Relaxed structures: Pt2Al3

In Pt2Al3, every Pt atom was replaced by Cu or Au. Each began in the structure of Pt2Al3, and the atoms and the lattice relaxed within its symmetry.

Pt2Al3 (P-3m1), relaxed in SCAN (VASP):
{"group": "P-3m1", "cell": {"a": 4.184, "c": 5.139}, "sites": [["Al", "1a", 0, 0, 0], ["Al", "2d", "1/3", "2/3", 0.6504], ["Pt", "2d", "1/3", "2/3", 0.1656]]}

Pt2Al3 (P-3m1), relaxed in r2SCAN-L (VASP):
{"group": "P-3m1", "cell": {"a": 4.213, "c": 5.218}, "sites": [["Al", "1a", 0, 0, 0], ["Al", "2d", "1/3", "2/3", 0.647], ["Pt", "2d", "1/3", "2/3", 0.1685]]}

Cu2Al3 (P-3m1), relaxed in LDA (Quantum ESPRESSO):
{"group": "P-3m1", "cell": {"a": 4.052, "c": 4.932}, "sites": [["Al", "1a", 0, 0, 0], ["Al", "2d", "1/3", "2/3", 0.6492], ["Cu", "2d", "1/3", "2/3", 0.1587]]}

Cu2Al3 (P-3m1), relaxed in SCAN (VASP):
{"group": "P-3m1", "cell": {"a": 4.078, "c": 4.958}, "sites": [["Al", "1a", 0, 0, 0], ["Al", "2d", "1/3", "2/3", 0.6493], ["Cu", "2d", "1/3", "2/3", 0.1592]]}

Au2Al3 (P-3m1), unstable to distortion according to a learned potential, relaxed in LDA (Quantum ESPRESSO):
{"group": "P-3m1", "cell": {"a": 4.237, "c": 5.518}, "sites": [["Al", "1a", 0, 0, 0], ["Al", "2d", "1/3", "2/3", 0.6633], ["Au", "2d", "1/3", "2/3", 0.205]]}

Au2Al3 (P-3m1), unstable to distortion according to a learned potential, relaxed in r2SCAN-L (VASP):
{"group": "P-3m1", "cell": {"a": 4.29, "c": 5.618}, "sites": [["Al", "1a", 0, 0, 0], ["Al", "2d", "1/3", "2/3", 0.6661], ["Au", "2d", "1/3", "2/3", 0.2108]]}

Cu2Al3 (P-3m1), held on the lattice of Pt2Al3, relaxed in r2SCAN (VASP):
{"group": "P-3m1", "cell": {"a": 4.207, "c": 5.194}, "sites": [["Al", "1a", 0, 0, 0], ["Al", "2d", "1/3", "2/3", 0.6525], ["Cu", "2d", "1/3", "2/3", 0.1636]]}

Cu2Al3 (P-3m1), held on the lattice of Pt2Al3, relaxed in PBEsol (VASP):
{"group": "P-3m1", "cell": {"a": 4.202, "c": 5.187}, "sites": [["Al", "1a", 0, 0, 0], ["Al", "2d", "1/3", "2/3", 0.6508], ["Cu", "2d", "1/3", "2/3", 0.1606]]}

Cu2Al3 (P-3m1), held on the lattice of Pt2Al3, relaxed in LDA (Quantum ESPRESSO):
{"group": "P-3m1", "cell": {"a": 4.17, "c": 5.151}, "sites": [["Al", "1a", 0, 0, 0], ["Al", "2d", "1/3", "2/3", 0.652], ["Cu", "2d", "1/3", "2/3", 0.1623]]}

Cu2Al3 (P-3m1), held on the lattice of Pt2Al3, relaxed in r2SCAN-L (VASP):
{"group": "P-3m1", "cell": {"a": 4.213, "c": 5.218}, "sites": [["Al", "1a", 0, 0, 0], ["Al", "2d", "1/3", "2/3", 0.6533], ["Cu", "2d", "1/3", "2/3", 0.1673]]}
